Crystal record: ScZr2Bi (Cmcm)

The starting structure is a calculated one from the Alexandria database (agm005781618).

Method
Our DFT code relaxed the cell in r2SCAN, with our DFT code's soft PAW datasets, plane waves to 500 eV, Gaussian smearing of 0.1 eV. That geometry also served for the hybrid HSE06 (our DFT code). A copy was also relaxed with PBEsol (our DFT code) and the machine-learned potential PET-OMAD-S.

Computing times, on virtual CPUs of a shared Intel Xeon server
Method | k-points | One run
r2SCAN (our DFT code) | 9×9×9 | 2 min on 6 CPUs
r2SCAN (VASP) | 9×9×9 | not given
PBEsol (our DFT code) | 9×9×9 | 1.8 min on 4 CPUs
r2SCAN+SOC (our DFT code) | 9×9×9 | 5.2 min on 6 CPUs
HSE06 (our DFT code) | 9×9×9 | 4.4 min on 16 CPUs
PET-OMAD-S | n/a | under 1 s on 1 CPU
One run is the wall time to compute the 8-atom cell from scratch, at fixed geometry with those k-points, plus any analysis of its bands, orbitals and charges, which differs between methods.

HSE06 tends to make a metal's bands too wide and its moments too large, so a GGA is often nearer to measurement. The density of states is a broadened average over interpolated bands, and can be 20% or more from the value at the Fermi level itself.

Properties
Property | r2SCAN | HSE06 | PBEsol | PET-OMAD-S
Formation energy (eV/atom) | −0.470 | n/a | −0.439 | −0.428
Volume per atom (Å³) | 24.39 | n/a | 23.47 | 23.44
Bulk modulus (GPa) | n/a | n/a | 82 | 77
Density of states at E_F (states/eV per atom) | 0.90 | 0.75 | 0.93 | n/a
Shear modulus (GPa) | n/a | n/a | 33 | 30
Debye temperature from elasticity (K) | n/a | n/a | 241 | 231
Highest phonon at Γ (cm⁻¹) | n/a | n/a | 220 | 196

It has no band gap in r2SCAN, and the states at the Fermi level are mainly Zr d and Sc d. It has none in HSE06 either.

Stability
At 0 K, PBEsol finds no imaginary vibration at the zone centre.

Structure
The crystal is orthorhombic (Cmcm). Its primitive cell in POSCAR format:
ScZr2Bi
1.0
4.3115 0 0
0 0 4.3184
2.1558 -10.4808 0
Sc Zr Bi
2 4 2
Direct
0.1895 0.75 0.6211
0.8105 0.25 0.3789
0.5547 0.75 0.8905
0.4453 0.25 0.1095
0.9445 0.75 0.1111
0.0555 0.25 0.8889
0.3314 0.75 0.3372
0.6686 0.25 0.6628